Relaxed structures: NiTi2

Films of NiTi2 with (111) faces were cut to different thicknesses. Each has the bulk's composition, and bare surfaces. The in-plane lattice was held at the bulk's, and all atoms relaxed.

The (111) surface of NiTi2 (Fm-3m), 6.8 Å film, relaxed in PBE (GPAW):
6
Lattice="4.1321 0 0 -2.0661 3.5785 0 0 0 18.0661" pbc="T T F"
Ti 0 0 6.566
Ni 2.066 1.193 7.343
Ti 0 2.386 8.204
Ti 2.066 1.193 9.862
Ni 0 2.386 10.723
Ti 0 0 11.5

The (111) surface of NiTi2 (Fm-3m), 10.1 Å film, relaxed in PBE (GPAW):
9
Lattice="4.1321 0 0 -2.0661 3.5785 0 0 0 21.4435" pbc="T T F"
Ti 0 0 6.562
Ni 2.066 1.193 7.351
Ti 0 2.386 8.182
Ti 2.066 1.193 9.858
Ni 0 2.386 10.722
Ti 0 0 11.586
Ti 0 2.386 13.261
Ni 0 0 14.092
Ti 2.066 1.193 14.882

The (111) surface of NiTi2 (Fm-3m), 13.5 Å film, relaxed in PBE (GPAW):
12
Lattice="4.1321 0 0 -2.0661 3.5785 0 0 0 24.8208" pbc="T T F"
Ti 0 0 6.552
Ni 2.066 1.193 7.333
Ti 0 2.386 8.167
Ti 2.066 1.193 9.839
Ni 0 2.386 10.728
Ti 0 0 11.561
Ti 0 2.386 13.26
Ni 0 0 14.092
Ti 2.066 1.193 14.982
Ti 0 0 16.654
Ni 2.066 1.193 17.488
Ti 0 2.386 18.269

The (111) surface of NiTi2 (Fm-3m), 16.9 Å film, relaxed in PBE (GPAW):
15
Lattice="4.1321 0 0 -2.0661 3.5785 0 0 0 28.1982" pbc="T T F"
Ti 0 0 6.539
Ni 2.066 1.193 7.323
Ti 0 2.386 8.158
Ti 2.066 1.193 9.833
Ni 0 2.386 10.714
Ti 0 0 11.546
Ti 0 2.386 13.242
Ni 0 0 14.099
Ti 2.066 1.193 14.956
Ti 0 0 16.652
Ni 2.066 1.193 17.484
Ti 0 2.386 18.365
Ti 2.066 1.193 20.041
Ni 0 2.386 20.875
Ti 0 0 21.66
